Tetragonal TaMoCo5Pt from first principles

This crystal was derived from TaNbCo5Ni (P4/mmm; itself made from NbCo3 by substitution) by replacing Nb by Mo, then replacing Ni by Pt.

How was it computed?
Structure relaxed by r2SCAN in our DFT code. Relaxed separately: PBEsol (our DFT code) and the machine-learned potential MACE-MPA-0.

Computing times, on virtual CPUs of a shared AMD EPYC server
Method | k-points | One run
r2SCAN (our DFT code) | 11×11×6 | 3.2 min on 1 CPU
r2SCAN (VASP) | 11×11×6 | not given
PBEsol (our DFT code) | 11×11×6 | 1.8 min on 1 CPU
r2SCAN+rVV10 (our DFT code) | 11×11×6 | 2.2 min on 1 CPU
MGGAC (VASP) | 11×11×6 | not given
MACE-MPA-0 | n/a | under 1 s on 1 CPU
PBEsol+DMFT (w2dynamics) | 12×12×6 | not given
One run is the wall time to compute the 8-atom cell from scratch, at fixed geometry with those k-points, plus any analysis of its bands, orbitals and charges, which differs between methods. DMFT's k-points and times are for primitive cells, which can have fewer atoms, and one run covers its bands and all the iterations of its loop.

r2SCAN tends to overstate a metal's moments. The spins were started parallel, and another order may lie lower.

Where are the atoms?
The crystal is tetragonal (P4/mmm). Its primitive cell in POSCAR format:
TaMoCo5Pt
1.0
3.7045 0 0
0 3.7045 0
0 0 7.1362
Co Pt Mo Ta
5 1 1 1
Direct
0.5 0.5 0
0.5 0 0.2376
0 0.5 0.2376
0.5 0 0.7624
0 0.5 0.7624
0.5 0.5 0.5
0 0 0
0 0 0.5

What does the calculation predict?
Property | Method and value
Formation energy (eV/atom) | r2SCAN gives −0.056, PBEsol gives −0.218, MACE-MPA-0 gives −0.180
Spin moment per atom (μB) | r2SCAN gives 0.25, PBEsol gives 0.17
Volume per atom (Å³) | r2SCAN gives 12.24, PBEsol gives 12.05, MACE-MPA-0 gives 12.64
Bulk modulus (GPa) | PBEsol gives 280, MACE-MPA-0 gives 248

It has no band gap in r2SCAN, and the states at the Fermi level are mainly Co d. All-electron LDA in the program FLEUR disagrees on the spin moment per atom, giving 0.00 μB. Local-orbital LDA in the program SIESTA disagrees on the spin moment per atom, giving 0.00 μB. The hybrid HSE06 in our DFT code has no result, as its electronic state failed the program's own checks. The hybrid HSEsol in our DFT code has no result, as its electronic state failed the program's own checks. Dynamical mean-field theory (PBEsol+DMFT in w2dynamics; U = 7.3 eV and J = 0.88 eV on Co d; U = 3.2 eV and J = 0.53 eV on Mo d) describes the paramagnet at 600 K. Such results depend on U and J. The paramagnet is a Fermi liquid. It has a mass enhancement of 1.5 and no large unscreened d moment.

What is known of its stability?
At 0 K, PBEsol finds no imaginary vibration at the zone centre.